Relaxed structures: SnZnS2

In SnZnS2, every S atom was replaced by O or Se. Each began in the structure of SnZnS2, and the atoms and the lattice relaxed within its symmetry.

SnZnS2 (P63mc), relaxed in SCAN+rVV10 (VASP):
{"group": "P6_3mc", "cell": {"a": 3.798, "c": 14.799}, "sites": [["S", "2b", "1/3", "2/3", 0.5685], ["S", "2b", "1/3", "2/3", 0.8572], ["Sn", "2b", "1/3", "2/3", 0.1694], ["Zn", "2b", "1/3", "2/3", 0.4049]]}

SnZnS2 (P63mc), relaxed in optB88-vdW (SIESTA):
{"group": "P6_3mc", "cell": {"a": 3.891, "c": 14.902}, "sites": [["S", "2b", "1/3", "2/3", 0.5697], ["S", "2b", "1/3", "2/3", 0.8526], ["Sn", "2b", "1/3", "2/3", 0.1722], ["Zn", "2b", "1/3", "2/3", 0.4055]]}

SnZnO2 (P63mc), relaxed in rVV10 (our DFT code):
{"group": "P6_3mc", "cell": {"a": 3.372, "c": 12.899}, "sites": [["O", "2b", "1/3", "2/3", 0.5699], ["O", "2b", "1/3", "2/3", 0.8759], ["Sn", "2b", "1/3", "2/3", 0.1542], ["Zn", "2b", "1/3", "2/3", 0.4]]}

SnZnO2 (P63mc), relaxed in SCAN+rVV10 (VASP):
{"group": "P6_3mc", "cell": {"a": 3.305, "c": 12.672}, "sites": [["O", "2b", "1/3", "2/3", 0.5692], ["O", "2b", "1/3", "2/3", 0.8783], ["Sn", "2b", "1/3", "2/3", 0.154], ["Zn", "2b", "1/3", "2/3", 0.3985]]}

SnZnSe2 (P63mc), relaxed in r2SCAN+rVV10 (our DFT code):
{"group": "P6_3mc", "cell": {"a": 3.978, "c": 15.391}, "sites": [["Se", "2b", "1/3", "2/3", 0.5701], ["Se", "2b", "1/3", "2/3", 0.8541], ["Sn", "2b", "1/3", "2/3", 0.171], ["Zn", "2b", "1/3", "2/3", 0.4048]]}

SnZnSe2 (P63mc), relaxed in rVV10 (our DFT code):
{"group": "P6_3mc", "cell": {"a": 4.063, "c": 15.532}, "sites": [["Se", "2b", "1/3", "2/3", 0.5709], ["Se", "2b", "1/3", "2/3", 0.8519], ["Sn", "2b", "1/3", "2/3", 0.1723], ["Zn", "2b", "1/3", "2/3", 0.4049]]}

SnZnSe2 (P63mc), relaxed in SCAN+rVV10 (VASP):
{"group": "P6_3mc", "cell": {"a": 3.976, "c": 15.335}, "sites": [["Se", "2b", "1/3", "2/3", 0.5697], ["Se", "2b", "1/3", "2/3", 0.8532], ["Sn", "2b", "1/3", "2/3", 0.1717], ["Zn", "2b", "1/3", "2/3", 0.4055]]}

SnZnSe2 (P63mc), relaxed in optB88-vdW (SIESTA):
{"group": "P6_3mc", "cell": {"a": 4.08, "c": 15.462}, "sites": [["Se", "2b", "1/3", "2/3", 0.5713], ["Se", "2b", "1/3", "2/3", 0.8494], ["Sn", "2b", "1/3", "2/3", 0.1741], ["Zn", "2b", "1/3", "2/3", 0.4051]]}

SnZnSe2 (P63mc), held on the lattice of SnZnS2, relaxed in r2SCAN+rVV10 (our DFT code):
{"group": "P6_3mc", "cell": {"a": 3.802, "c": 14.885}, "sites": [["Se", "2b", "1/3", "2/3", 0.5691], ["Se", "2b", "1/3", "2/3", 0.8461], ["Sn", "2b", "1/3", "2/3", 0.1774], ["Zn", "2b", "1/3", "2/3", 0.4074]]}

SnZnSe2 (P63mc), held on the lattice of SnZnS2, relaxed in rVV10 (our DFT code):
{"group": "P6_3mc", "cell": {"a": 3.874, "c": 14.972}, "sites": [["Se", "2b", "1/3", "2/3", 0.5696], ["Se", "2b", "1/3", "2/3", 0.8447], ["Sn", "2b", "1/3", "2/3", 0.1784], ["Zn", "2b", "1/3", "2/3", 0.4073]]}

SnZnSe2 (P63mc), held on the lattice of SnZnS2, relaxed in SCAN+rVV10 (VASP):
{"group": "P6_3mc", "cell": {"a": 3.798, "c": 14.794}, "sites": [["Se", "2b", "1/3", "2/3", 0.569], ["Se", "2b", "1/3", "2/3", 0.8465], ["Sn", "2b", "1/3", "2/3", 0.1778], ["Zn", "2b", "1/3", "2/3", 0.4066]]}
